Relaxed structures: La2Ag4ZnAl3

In La2Ag4ZnAl3, one Al atom in 9 (4-fold site) was replaced by Si or Ge. All runs used one cell of 30 atoms, in which the atoms and the lattice relaxed.

La2Ag4ZnAl3 (C222), relaxed in r2SCAN:
{"group": "C222", "cell": {"a": 6.359, "b": 6.36, "c": 10.541}, "sites": [["Ag", "2a", 0, 0, 0], ["Ag", "2b", 0, 0.5, 0], ["Ag", "4k", 0.25, 0.25, 0.6284], ["Al", "2d", 0, 0, 0.5], ["Al", "4k", 0.25, 0.25, 0.8706], ["La", "4k", 0.25, 0.25, 0.2528], ["Zn", "2c", 0, 0.5, 0.5]]}

La2Ag4ZnAl3 (C222), relaxed in PBEsol:
{"group": "C222", "cell": {"a": 6.3, "b": 6.311, "c": 10.407}, "sites": [["Ag", "2a", 0, 0, 0], ["Ag", "2b", 0, 0.5, 0], ["Ag", "4k", 0.25, 0.25, 0.3716], ["Al", "2d", 0, 0, 0.5], ["Al", "4k", 0.25, 0.25, 0.1296], ["La", "4k", 0.25, 0.25, 0.7462], ["Zn", "2c", 0, 0.5, 0.5]]}

La2Ag4ZnAl3 (C222), relaxed in HSE06:
{"group": "C222", "cell": {"a": 6.398, "b": 6.4, "c": 10.53}, "sites": [["Ag", "2a", 0, 0, 0], ["Ag", "2b", 0, 0.5, 0], ["Ag", "4k", 0.25, 0.25, 0.6286], ["Al", "2d", 0, 0, 0.5], ["Al", "4k", 0.25, 0.25, 0.8706], ["La", "4k", 0.25, 0.25, 0.2518], ["Zn", "2c", 0, 0.5, 0.5]]}

La2Ag4ZnAl3 (started in C222), relaxed in HSEsol:
{"group": "P-4m2", "cell": {"a": 4.483, "c": 10.389}, "sites": [["Ag", "1a", 0, 0, 0], ["Ag", "1b", 0.5, 0.5, 0], ["Ag", "2g", 0, 0.5, 0.3722], ["Al", "1d", 0, 0, 0.5], ["Al", "2g", 0, 0.5, 0.1293], ["La", "2g", 0, 0.5, 0.7476], ["Zn", "1c", 0.5, 0.5, 0.5]]}

Si substituting for Al (4-fold site) in La2Ag4ZnAl3 (C222), 1 in 9, relaxed in r2SCAN:
{"group": "C222", "cell": {"a": 6.347, "b": 19.155, "c": 10.453}, "sites": [["Ag", "2a", 0, 0, 0], ["Ag", "2b", 0, 0.5, 0], ["Ag", "4g", 0, 0.1602, 0], ["Ag", "4g", 0, 0.3397, 0], ["Ag", "4k", 0.25, 0.25, 0.3566], ["Ag", "8l", 0.2447, 0.0856, 0.6176], ["Al", "4h", 0, 0.3274, 0.5], ["Al", "4k", 0.25, 0.25, 0.1149], ["Al", "8l", 0.2476, 0.4195, 0.8637], ["La", "4k", 0.25, 0.25, 0.7568], ["La", "8l", 0.2446, 0.0828, 0.262], ["Si", "2d", 0, 0, 0.5], ["Zn", "2c", 0, 0.5, 0.5], ["Zn", "4h", 0, 0.1774, 0.5]]}

Si substituting for Al (4-fold site) in La2Ag4ZnAl3 (C222), 1 in 9, relaxed in PBEsol:
{"group": "C222", "cell": {"a": 6.28, "b": 19.007, "c": 10.325}, "sites": [["Ag", "2a", 0, 0, 0], ["Ag", "2b", 0, 0.5, 0], ["Ag", "4g", 0, 0.1587, 0], ["Ag", "4g", 0, 0.3411, 0], ["Ag", "4k", 0.25, 0.25, 0.3544], ["Ag", "8l", 0.2441, 0.0858, 0.6163], ["Al", "4h", 0, 0.3266, 0.5], ["Al", "4k", 0.25, 0.25, 0.1123], ["Al", "8l", 0.2477, 0.4204, 0.8617], ["La", "4k", 0.25, 0.25, 0.7574], ["La", "8l", 0.2449, 0.0829, 0.2637], ["Si", "2d", 0, 0, 0.5], ["Zn", "2c", 0, 0.5, 0.5], ["Zn", "4h", 0, 0.1778, 0.5]]}

Si substituting for Al (4-fold site) in La2Ag4ZnAl3 (C222), 1 in 9, relaxed in HSE06:
{"group": "C222", "cell": {"a": 6.372, "b": 19.288, "c": 10.447}, "sites": [["Ag", "2a", 0, 0, 0], ["Ag", "2b", 0, 0.5, 0], ["Ag", "4g", 0, 0.1599, 0], ["Ag", "4g", 0, 0.3401, 0], ["Ag", "4k", 0.25, 0.25, 0.3547], ["Ag", "8l", 0.2448, 0.0857, 0.6172], ["Al", "4h", 0, 0.3271, 0.5], ["Al", "4k", 0.25, 0.25, 0.1134], ["Al", "8l", 0.2474, 0.4197, 0.8633], ["La", "4k", 0.25, 0.25, 0.7576], ["La", "8l", 0.2433, 0.0824, 0.2622], ["Si", "2d", 0, 0, 0.5], ["Zn", "2c", 0, 0.5, 0.5], ["Zn", "4h", 0, 0.1778, 0.5]]}

Si substituting for Al (4-fold site) in La2Ag4ZnAl3 (C222), 1 in 9, relaxed in HSEsol:
{"group": "C222", "cell": {"a": 6.314, "b": 19.084, "c": 10.323}, "sites": [["Ag", "2a", 0, 0, 0], ["Ag", "2b", 0, 0.5, 0], ["Ag", "4g", 0, 0.1596, 0], ["Ag", "4g", 0, 0.3403, 0], ["Ag", "4k", 0.25, 0.25, 0.3558], ["Ag", "8l", 0.2445, 0.0855, 0.6166], ["Al", "4h", 0, 0.3272, 0.5], ["Al", "4k", 0.25, 0.25, 0.1134], ["Al", "8l", 0.2474, 0.4199, 0.863], ["La", "4k", 0.25, 0.25, 0.7569], ["La", "8l", 0.2437, 0.0827, 0.2626], ["Si", "2d", 0, 0, 0.5], ["Zn", "2c", 0, 0.5, 0.5], ["Zn", "4h", 0, 0.1774, 0.5]]}

Ge substituting for Al (4-fold site) in La2Ag4ZnAl3 (C222), 1 in 9, relaxed in r2SCAN:
{"group": "C222", "cell": {"a": 6.351, "b": 19.201, "c": 10.467}, "sites": [["Ag", "2a", 0, 0, 0], ["Ag", "2b", 0, 0.5, 0], ["Ag", "4g", 0, 0.1603, 0], ["Ag", "4g", 0, 0.3396, 0], ["Ag", "4k", 0.25, 0.25, 0.3558], ["Ag", "8l", 0.2487, 0.4125, 0.62], ["Al", "4h", 0, 0.3261, 0.5], ["Al", "4k", 0.25, 0.25, 0.1145], ["Al", "8l", 0.2478, 0.4197, 0.8649], ["Ge", "2d", 0, 0, 0.5], ["La", "4k", 0.25, 0.25, 0.7573], ["La", "8l", 0.2436, 0.0828, 0.2621], ["Zn", "2c", 0, 0.5, 0.5], ["Zn", "4h", 0, 0.1773, 0.5]]}

Ge substituting for Al (4-fold site) in La2Ag4ZnAl3 (C222), 1 in 9, relaxed in PBEsol:
{"group": "C222", "cell": {"a": 6.285, "b": 19.037, "c": 10.346}, "sites": [["Ag", "2a", 0, 0, 0], ["Ag", "2b", 0, 0.5, 0], ["Ag", "4g", 0, 0.159, 0], ["Ag", "4g", 0, 0.3408, 0], ["Ag", "4k", 0.25, 0.25, 0.354], ["Ag", "8l", 0.2494, 0.4124, 0.6189], ["Al", "4h", 0, 0.3255, 0.5], ["Al", "4k", 0.25, 0.25, 0.1124], ["Al", "8l", 0.2478, 0.4204, 0.8631], ["Ge", "2d", 0, 0, 0.5], ["La", "4k", 0.25, 0.25, 0.7577], ["La", "8l", 0.2441, 0.083, 0.2635], ["Zn", "2c", 0, 0.5, 0.5], ["Zn", "4h", 0, 0.1774, 0.5]]}

Ge substituting for Al (4-fold site) in La2Ag4ZnAl3 (C222), 1 in 9, relaxed in HSE06:
{"group": "C222", "cell": {"a": 6.381, "b": 19.318, "c": 10.467}, "sites": [["Ag", "2a", 0, 0, 0], ["Ag", "2b", 0, 0.5, 0], ["Ag", "4g", 0, 0.1603, 0], ["Ag", "4g", 0, 0.3398, 0], ["Ag", "4k", 0.25, 0.25, 0.3544], ["Ag", "8l", 0.2487, 0.4125, 0.62], ["Al", "4h", 0, 0.326, 0.5], ["Al", "4k", 0.25, 0.25, 0.1135], ["Al", "8l", 0.2479, 0.4199, 0.8648], ["Ge", "2d", 0, 0, 0.5], ["La", "4k", 0.25, 0.25, 0.7577], ["La", "8l", 0.2427, 0.0824, 0.2617], ["Zn", "2c", 0, 0.5, 0.5], ["Zn", "4h", 0, 0.1773, 0.5]]}

Ge substituting for Al (4-fold site) in La2Ag4ZnAl3 (C222), 1 in 9, relaxed in HSEsol:
{"group": "C222", "cell": {"a": 6.318, "b": 19.122, "c": 10.339}, "sites": [["Ag", "2a", 0, 0, 0], ["Ag", "2b", 0, 0.5, 0], ["Ag", "4g", 0, 0.1601, 0], ["Ag", "4g", 0, 0.3399, 0], ["Ag", "4k", 0.25, 0.25, 0.3556], ["Ag", "8l", 0.2493, 0.4129, 0.6194], ["Al", "4h", 0, 0.3263, 0.5], ["Al", "4k", 0.25, 0.25, 0.1137], ["Al", "8l", 0.2478, 0.4199, 0.8647], ["Ge", "2d", 0, 0, 0.5], ["La", "4k", 0.25, 0.25, 0.7568], ["La", "8l", 0.243, 0.0827, 0.2623], ["Zn", "2c", 0, 0.5, 0.5], ["Zn", "4h", 0, 0.1769, 0.5]]}
